Relaxed structures: SnSb2Se2Te2

A uniaxial stress strained SnSb2Se2Te2 along [1-100]. Positive strain is tensile. Indices refer to the conventional cell of the ordered crystal (R3m). The atoms and the rest of the lattice relaxed, so that the only stress is the imposed one.

SnSb2Se2Te2 (R3m), unstable to distortion according to a learned potential, relaxed in rev-vdW-DF2 (VASP):
{"group": "R3m", "cell": {"a": 4.237, "c": 40.16}, "sites": [["Sb", "3a", 0, 0, 0.4296], ["Sb", "3a", 0, 0, 0.9947], ["Se", "3a", 0, 0, 0.2896], ["Se", "3a", 0, 0, 0.8674], ["Sn", "3a", 0, 0, 0.5701], ["Te", "3a", 0, 0, 0.1392], ["Te", "3a", 0, 0, 0.7094]]}

SnSb2Se2Te2 (R3m), +1% uniaxial strain along [1-100], relaxed in rev-vdW-DF2 (VASP):
{"group": "Cm", "cell": {"a": 7.411, "b": 4.225, "c": 13.548, "beta": 100.14}, "sites": [["Sb", "2a", 0.4297, 0, 0.2888], ["Sb", "2a", 0.494, 0.5, 0.9842], ["Se", "2a", 0.29, 0, 0.8689], ["Se", "2a", 0.3679, 0.5, 0.6022], ["Sn", "2a", 0.0699, 0.5, 0.7101], ["Te", "2a", 0.1392, 0, 0.4177], ["Te", "2a", 0.2094, 0.5, 0.1281]]}

SnSb2Se2Te2 (R3m), +2% uniaxial strain along [1-100], relaxed in rev-vdW-DF2 (VASP):
{"group": "Cm", "cell": {"a": 7.485, "b": 4.214, "c": 13.485, "beta": 99.94}, "sites": [["Sb", "2a", 0.4297, 0, 0.289], ["Sb", "2a", 0.4931, 0.5, 0.9841], ["Se", "2a", 0.2904, 0, 0.8689], ["Se", "2a", 0.3684, 0.5, 0.6022], ["Sn", "2a", 0.0698, 0.5, 0.71], ["Te", "2a", 0.1391, 0, 0.4177], ["Te", "2a", 0.2095, 0.5, 0.128]]}

SnSb2Se2Te2 (R3m), +3% uniaxial strain along [1-100], relaxed in rev-vdW-DF2 (VASP):
{"group": "Cm", "cell": {"a": 7.558, "b": 4.203, "c": 13.422, "beta": 99.76}, "sites": [["Sb", "2a", 0.4296, 0, 0.2891], ["Sb", "2a", 0.4922, 0.5, 0.984], ["Se", "2a", 0.2909, 0, 0.869], ["Se", "2a", 0.3691, 0.5, 0.6021], ["Sn", "2a", 0.0696, 0.5, 0.7099], ["Te", "2a", 0.139, 0, 0.4179], ["Te", "2a", 0.2096, 0.5, 0.1279]]}

SnSb2Se2Te2 (R3m), +3% uniaxial strain along [1-100], other dimensions held, relaxed in rev-vdW-DF2 (VASP):
{"group": "Cm", "cell": {"a": 7.558, "b": 4.236, "c": 13.625, "beta": 100.66}, "sites": [["Sb", "2a", 0.4329, 0, 0.2872], ["Sb", "2a", 0.492, 0.5, 0.9847], ["Se", "2a", 0.2873, 0, 0.8716], ["Se", "2a", 0.3656, 0.5, 0.6039], ["Sn", "2a", 0.0685, 0.5, 0.7099], ["Te", "2a", 0.1438, 0, 0.4147], ["Te", "2a", 0.2099, 0.5, 0.1279]]}
